Relaxed structures: ZnGeO3

In ZnGeO3, one Zn atom in 8 was replaced by Al, Cu or Ga. All runs used one cell of 40 atoms, in which the atoms and the lattice relaxed.

Al substituting for Zn in ZnGeO3 (R3c), 1 in 8, relaxed in r2SCAN (VASP):
{"group": "R3", "cell": {"a": 10.045, "c": 13.26}, "sites": [["Al", "3a", 0, 0, 0.7001], ["Ge", "3a", 0, 0, 0.0003], ["Ge", "3a", 0, 0, 0.4908], ["Ge", "9b", 0.0013, 0.4999, 0.9995], ["Ge", "9b", 0.0042, 0.5033, 0.4998], ["O", "9b", 0.0239, 0.3511, 0.9258], ["O", "9b", 0.0249, 0.1763, 0.4272], ["O", "9b", 0.0262, 0.8524, 0.9302], ["O", "9b", 0.0284, 0.6784, 0.4313], ["O", "9b", 0.1453, 0.672, 0.9279], ["O", "9b", 0.1534, 0.1347, 0.6001], ["O", "9b", 0.1605, 0.4925, 0.4241], ["O", "9b", 0.1639, 0.0241, 0.0946], ["Zn", "3a", 0, 0, 0.2194], ["Zn", "9b", 0.0008, 0.5023, 0.2225], ["Zn", "9b", 0.0044, 0.5037, 0.7204]]}

Al substituting for Zn in ZnGeO3 (R3c), 1 in 8, relaxed in PBEsol (VASP):
{"group": "R3", "cell": {"a": 10.064, "c": 13.276}, "sites": [["Al", "3a", 0, 0, 0.7004], ["Ge", "3a", 0, 0, 0.4902], ["Ge", "3a", 0, 0, 0.9998], ["Ge", "9b", 0.0018, 0.5, 0.999], ["Ge", "9b", 0.0041, 0.5034, 0.4991], ["O", "9b", 0.0238, 0.35, 0.9264], ["O", "9b", 0.0244, 0.1767, 0.4277], ["O", "9b", 0.0254, 0.851, 0.9304], ["O", "9b", 0.028, 0.6792, 0.4316], ["O", "9b", 0.1465, 0.6726, 0.9282], ["O", "9b", 0.1531, 0.135, 0.6002], ["O", "9b", 0.1608, 0.4922, 0.4245], ["O", "9b", 0.1632, 0.023, 0.095], ["Zn", "3a", 0, 0, 0.2186], ["Zn", "9b", 0.0013, 0.5023, 0.2221], ["Zn", "9b", 0.0044, 0.5036, 0.7197]]}
